Relaxed structures: NiFe

In NiFe, every Ni atom was replaced by Mn, Co, Pd or Pt. Each began in the structure of NiFe, and the atoms and the lattice relaxed within its symmetry.

PtFe (P4/mmm), held on the lattice of NiFe, spin-polarized, relaxed in PBEsol (VASP):
{"group": "P4/mmm", "cell": {"a": 2.474, "c": 3.525}, "sites": [["Fe", "1a", 0, 0, 0], ["Pt", "1d", 0.5, 0.5, 0.5]]}
